Relaxed structures: AgCu2Cl4

One point defect at a time was put into AgCu2Cl4: Cu vacancy; Ag vacancy. The perfect cell has 28 atoms. Its lattice was held, and the atoms relaxed.

AgCu2Cl4 (P-42m), spin-polarized, relaxed in r2SCAN (our DFT code):
{"group": "P-42m", "cell": {"a": 5.195, "c": 6.064}, "sites": [["Ag", "1a", 0, 0, 0], ["Cl", "4n", 0.2651, 0.2651, 0.7236], ["Cu", "2f", 0, 0.5, 0.5]]}

AgCu2Cl4 (P-42m), spin-polarized, relaxed in r2SCAN+rVV10 (our DFT code):
{"group": "P-42m", "cell": {"a": 5.15, "c": 5.953}, "sites": [["Ag", "1a", 0, 0, 0], ["Cl", "4n", 0.2696, 0.2696, 0.7286], ["Cu", "2f", 0, 0.5, 0.5]]}

AgCu2Cl4 (P-42m), spin-polarized, relaxed in vdW-DF (SIESTA) (doubtful):
{"group": "P-42m", "cell": {"a": 5.457, "c": 6.155}, "sites": [["Ag", "1a", 0, 0, 0], ["Cl", "4n", 0.2679, 0.2679, 0.7281], ["Cu", "2f", 0, 0.5, 0.5]]}

A neutral Cu vacancy in AgCu2Cl4 (P-42m), 28-atom cell, spin-polarized, relaxed in r2SCAN (our DFT code):
{"group": "I222", "cell": {"a": 10.39, "b": 10.39, "c": 12.127}, "sites": [["Ag", "8k", 0.0002, 0.2688, 0.7508], ["Cl", "8k", 0.127, 0.1226, 0.8883], ["Cl", "8k", 0.1275, 0.1315, 0.3967], ["Cl", "8k", 0.1371, 0.3923, 0.6126], ["Cl", "8k", 0.1603, 0.3804, 0.1318], ["Cu", "2a", 0, 0, 0], ["Cu", "2b", 0, 0.5, 0.5], ["Cu", "2c", 0, 0, 0.5], ["Cu", "8k", 0.2371, 0.2505, 0.0062]]}

A neutral Cu vacancy in AgCu2Cl4 (P-42m), 28-atom cell, spin-polarized, relaxed in PBEsol (our DFT code) (doubtful):
{"group": "I222", "cell": {"a": 10.384, "b": 10.384, "c": 11.744}, "sites": [["Ag", "8k", 0, 0.235, 0.7442], ["Cl", "8k", 0.124, 0.3738, 0.111], ["Cl", "8k", 0.1283, 0.3751, 0.6088], ["Cl", "8k", 0.1314, 0.1154, 0.8879], ["Cl", "8k", 0.154, 0.1197, 0.3727], ["Cu", "2a", 0, 0, 0], ["Cu", "2b", 0, 0.5, 0.5], ["Cu", "2d", 0, 0.5, 0], ["Cu", "8k", 0.2483, 0.2453, 0.4966]]}

A neutral Cu vacancy in AgCu2Cl4 (P-42m), 28-atom cell, spin-polarized, relaxed in r2SCAN+rVV10 (our DFT code):
{"group": "I222", "cell": {"a": 10.3, "b": 10.3, "c": 11.905}, "sites": [["Ag", "8k", 0.0006, 0.2746, 0.7554], ["Cl", "8k", 0.1253, 0.1287, 0.3889], ["Cl", "8k", 0.1293, 0.1206, 0.8856], ["Cl", "8k", 0.1394, 0.3904, 0.6126], ["Cl", "8k", 0.1566, 0.3887, 0.1249], ["Cu", "2a", 0, 0, 0], ["Cu", "2b", 0, 0.5, 0.5], ["Cu", "2c", 0, 0, 0.5], ["Cu", "8k", 0.2396, 0.2542, 0.0021]]}

A neutral Cu vacancy in AgCu2Cl4 (P-42m), 28-atom cell, spin-polarized, relaxed in vdW-DF (SIESTA) (doubtful):
{"group": "I222", "cell": {"a": 10.915, "b": 10.915, "c": 12.31}, "sites": [["Ag", "8k", 0.0028, 0.2337, 0.2566], ["Cl", "8k", 0.1268, 0.3767, 0.1135], ["Cl", "8k", 0.1316, 0.3801, 0.6126], ["Cl", "8k", 0.1349, 0.1151, 0.8878], ["Cl", "8k", 0.1457, 0.1126, 0.3808], ["Cu", "2a", 0, 0, 0], ["Cu", "2b", 0, 0.5, 0.5], ["Cu", "2d", 0, 0.5, 0], ["Cu", "8k", 0.2434, 0.2436, 0.4969]]}

A neutral Ag vacancy in AgCu2Cl4 (P-42m), 28-atom cell, spin-polarized, relaxed in r2SCAN (our DFT code):
{"group": "I-42m", "cell": {"a": 10.39, "c": 12.127}, "sites": [["Ag", "2b", 0, 0, 0.5], ["Ag", "4c", 0, 0.5, 0], ["Cl", "8i", 0.128, 0.128, 0.8655], ["Cl", "8i", 0.1342, 0.1342, 0.3633], ["Cl", "16j", 0.1303, 0.3682, 0.6416], ["Cu", "16j", 0.0022, 0.2421, 0.754]]}

A neutral Ag vacancy in AgCu2Cl4 (P-42m), 28-atom cell, spin-polarized, relaxed in PBEsol (our DFT code) (doubtful):
{"group": "I-42m", "cell": {"a": 10.384, "c": 11.744}, "sites": [["Ag", "2b", 0, 0, 0.5], ["Ag", "4c", 0, 0.5, 0], ["Cl", "8i", 0.1235, 0.1235, 0.8641], ["Cl", "8i", 0.132, 0.132, 0.3628], ["Cl", "16j", 0.1286, 0.37, 0.6405], ["Cu", "16j", 0.0025, 0.2445, 0.7532]]}

A neutral Ag vacancy in AgCu2Cl4 (P-42m), 28-atom cell, spin-polarized, relaxed in r2SCAN+rVV10 (our DFT code):
{"group": "I-42m", "cell": {"a": 10.3, "c": 11.905}, "sites": [["Ag", "2b", 0, 0, 0.5], ["Ag", "4c", 0, 0.5, 0], ["Cl", "8i", 0.1262, 0.1262, 0.8722], ["Cl", "8i", 0.137, 0.137, 0.3656], ["Cl", "16j", 0.1311, 0.3652, 0.6406], ["Cu", "16j", 0.0021, 0.2395, 0.7554]]}

A neutral Ag vacancy in AgCu2Cl4 (P-42m), 28-atom cell, spin-polarized, relaxed in vdW-DF (SIESTA) (doubtful):
{"group": "I-42m", "cell": {"a": 10.915, "c": 12.31}, "sites": [["Ag", "2b", 0, 0, 0.5], ["Ag", "4c", 0, 0.5, 0], ["Cl", "8i", 0.1226, 0.1226, 0.8727], ["Cl", "8i", 0.1339, 0.1339, 0.3615], ["Cl", "16j", 0.1298, 0.3648, 0.6395], ["Cu", "16j", 0.0037, 0.2426, 0.7582]]}
